Relaxed structures: LiNbO3

Biaxial strain was applied to LiNbO3 in the (0001) plane. Positive strain is tensile. The atoms and the rest of the lattice relaxed, so that the only stress is the imposed one.

LiNbO3 (R3c), -1.5% biaxial strain in the (0001) plane, relaxed in PBE (Quantum ESPRESSO):
{"group": "R3c", "cell": {"a": 5.108, "c": 14.126}, "sites": [["Li", "6a", 0, 0, 0.217], ["Nb", "6a", 0, 0, 0], ["O", "18b", 0.0103, 0.3757, 0.2704]]}

LiNbO3 (R3c), -0.75% biaxial strain in the (0001) plane, relaxed in PBE (Quantum ESPRESSO):
{"group": "R3c", "cell": {"a": 5.147, "c": 14.065}, "sites": [["Li", "6a", 0, 0, 0.2823], ["Nb", "6a", 0, 0, 0.0002], ["O", "18b", 0.0447, 0.343, 0.0631]]}

LiNbO3 (R3c), +0.75% biaxial strain in the (0001) plane, relaxed in PBE (Quantum ESPRESSO):
{"group": "R3c", "cell": {"a": 5.225, "c": 13.948}, "sites": [["Li", "6a", 0, 0, 0.2186], ["Nb", "6a", 0, 0, 0.4995], ["O", "18b", 0.0084, 0.3831, 0.27]]}

LiNbO3 (R3c), +1.5% biaxial strain in the (0001) plane, relaxed in PBE (Quantum ESPRESSO):
{"group": "R3c", "cell": {"a": 5.264, "c": 13.895}, "sites": [["Li", "6a", 0, 0, 0.2188], ["Nb", "6a", 0, 0, 0.4993], ["O", "18b", 0.0079, 0.3859, 0.27]]}

LiNbO3 (R3c), +1.5% biaxial strain in the (0001) plane, other dimensions held, relaxed in PBE (Quantum ESPRESSO):
{"group": "R3c", "cell": {"a": 5.264, "c": 14.005}, "sites": [["Li", "6a", 0, 0, 0.2182], ["Nb", "6a", 0, 0, 0.4993], ["O", "18b", 0.0076, 0.3867, 0.2702]]}
